Relaxed structures: In5P3Sb2

One point defect at a time was put into In5P3Sb2: P vacancy (site 3 of 3); P-on-In antisite (site 5 of 5). The perfect cell has 30 atoms. Its lattice was held, and the atoms relaxed.

In5P3Sb2 (Cm), relaxed in r2SCAN:
{"group": "Cm", "cell": {"a": 7.545, "b": 4.356, "c": 18.042, "beta": 98.01}, "sites": [["In", "2a", 0.0978, 0.5, 0.7932], ["In", "2a", 0.2022, 0, 0.6068], ["In", "2a", 0.3072, 0.5, 0.4212], ["In", "2a", 0.4002, 0, 0.2011], ["In", "2a", 0.4932, 0.5, 0.9797], ["P", "2a", 0.1457, 0.5, 0.937], ["P", "2a", 0.2502, 0, 0.7504], ["P", "2a", 0.3546, 0.5, 0.5639], ["Sb", "2a", 0.0459, 0, 0.1384], ["Sb", "2a", 0.4529, 0, 0.3582]]}

In5P3Sb2 (Cm), relaxed in PBEsol:
{"group": "Cm", "cell": {"a": 7.505, "b": 4.333, "c": 17.944, "beta": 98.01}, "sites": [["In", "2a", 0.0976, 0.5, 0.7925], ["In", "2a", 0.2024, 0, 0.6075], ["In", "2a", 0.3077, 0.5, 0.4222], ["In", "2a", 0.4001, 0, 0.2012], ["In", "2a", 0.4928, 0.5, 0.9785], ["P", "2a", 0.1456, 0.5, 0.9367], ["P", "2a", 0.2505, 0, 0.7511], ["P", "2a", 0.3548, 0.5, 0.5647], ["Sb", "2a", 0.0456, 0, 0.1376], ["Sb", "2a", 0.4529, 0, 0.3581]]}

A neutral P vacancy (site 3 of 3) in In5P3Sb2 (Cm), 30-atom cell, relaxed in r2SCAN:
29
Lattice="0 -7.545 0 -6.5342 3.7725 0 2.1781 -1.2575 -17.8664" pbc="T T T"
In -4.244 -5.09 -17.47
In 0.108 -5.097 -17.47
In -1.897 -1.42 -17.101
P -2.084 -6.31 -16.737
P -4.29 -2.585 -16.737
In -0.166 -2.419 -14.583
In -2.252 -6.225 -14.185
In -4.447 -2.482 -14.185
P -2.232 -3.706 -13.463
P -0.085 0.014 -13.463
P -4.502 0.084 -13.547
In -4.439 0.048 -10.952
In -2.191 -3.728 -10.895
In -0.045 -0.011 -10.895
P -4.379 -4.999 -10.106
P -0.038 -5.026 -10.106
P -2.242 -1.221 -10.103
In -0.011 -5.018 -7.544
In -2.201 -1.244 -7.534
In -4.372 2.518 -7.544
Sb -2.191 -6.275 -6.373
Sb -4.373 -2.51 -6.373
Sb -0.007 -2.511 -6.369
In 0.114 -2.581 -3.525
In -4.307 -2.467 -3.54
In -2.195 1.191 -3.54
Sb -2.13 -3.787 -2.454
Sb 0.037 -0.034 -2.454
Sb -4.28 -0.044 -2.206

A neutral P vacancy (site 3 of 3) in In5P3Sb2 (Cm), 30-atom cell, relaxed in PBEsol:
29
Lattice="0 -7.5047 0 -6.4993 3.7524 0 2.1664 -1.2508 -17.7687" pbc="T T T"
In -0.004 -4.82 -17.156
In -2.029 -1.33 -17.172
In 2.006 -1.339 -17.156
P -2.17 -6.249 -16.684
P -4.339 -2.501 -16.684
In 0.005 -2.504 -14.57
In -4.334 -2.502 -14.14
In -2.167 1.252 -14.14
P -2.119 -3.723 -13.449
P -0.002 -0.056 -13.449
P -4.378 0.026 -13.446
In -2.124 -3.731 -10.885
In -4.362 0.017 -10.881
In 0.002 -0.047 -10.885
P -4.304 -4.992 -10.078
P 0.004 -5.034 -10.078
P -2.182 -1.242 -10.061
In -4.322 -4.998 -7.527
In 0.001 -5.015 -7.527
In -2.175 -1.246 -7.504
Sb -2.164 -6.244 -6.32
Sb -4.341 -2.509 -6.32
Sb 0.009 -2.507 -6.349
In -4.324 -2.499 -3.493
In -0.014 -2.493 -3.52
In -2.164 1.242 -3.493
Sb -2.161 -3.735 -2.295
Sb -4.328 -0.003 -2.307
Sb -0.012 -0.014 -2.295

A neutral P-on-In antisite (site 5 of 5) in In5P3Sb2 (Cm), 30-atom cell, relaxed in r2SCAN:
30
Lattice="0 -7.545 0 -6.5342 3.7725 0 2.1781 -1.2575 -17.8664" pbc="T T T"
In -0.003 -5.014 -17.418
In -2.172 -1.261 -17.42
In -4.371 2.509 -17.418
P -2.181 -6.285 -16.743
P -4.36 -2.514 -16.743
P -0.007 -2.511 -16.423
In -4.357 -2.514 -14.185
In -2.179 1.258 -14.185
P -0.008 -2.511 -14.103
P -2.156 -3.755 -13.516
P -4.369 0.008 -13.51
P -0.004 -0.028 -13.516
In -2.152 -3.759 -10.931
In -4.365 0.005 -10.928
In 0.001 -0.029 -10.931
P -4.338 -5.025 -10.135
P 0.005 -5.049 -10.135
P -2.184 -1.254 -10.109
In -4.352 -5.026 -7.571
In -0.002 -5.036 -7.571
In -2.183 -1.255 -7.538
Sb -2.18 -6.275 -6.396
Sb -4.368 -2.519 -6.396
Sb 0.009 -2.52 -6.411
In -2.177 -6.266 -3.566
In -4.374 -2.526 -3.566
In 0.019 -2.526 -3.579
Sb -2.175 -3.74 -2.416
Sb -4.332 -0.014 -2.418
Sb -0.027 -0.019 -2.416

A neutral P-on-In antisite (site 5 of 5) in In5P3Sb2 (Cm), 30-atom cell, relaxed in PBEsol:
30
Lattice="0 -7.5047 0 -6.4993 3.7524 0 2.1664 -1.2508 -17.7687" pbc="T T T"
In 0 -4.983 -17.311
In -2.153 -1.259 -17.311
In -4.351 2.491 -17.311
P -2.167 -6.252 -16.65
P -4.334 -2.502 -16.65
P -0.004 -2.499 -16.321
In -4.336 -2.499 -14.103
In -2.17 1.252 -14.103
P -0.003 -2.5 -14.01
P -2.119 -3.719 -13.456
P -0.005 -0.058 -13.456
P -4.379 0.027 -13.451
In -2.137 -3.736 -10.878
In -4.347 0.008 -10.874
In 0 -0.034 -10.878
P -4.311 -4.995 -10.091
P 0.004 -5.026 -10.091
P -2.177 -1.245 -10.062
In -4.327 -4.997 -7.538
In -0.003 -5.011 -7.538
In -2.175 -1.246 -7.502
Sb -2.17 -6.239 -6.357
Sb -4.347 -2.506 -6.357
Sb 0.009 -2.507 -6.38
In 0.023 -2.515 -3.563
In -2.165 -6.229 -3.543
In -4.354 -2.515 -3.543
Sb -2.162 -3.716 -2.393
Sb -4.306 -0.016 -2.394
Sb -0.029 -0.022 -2.393
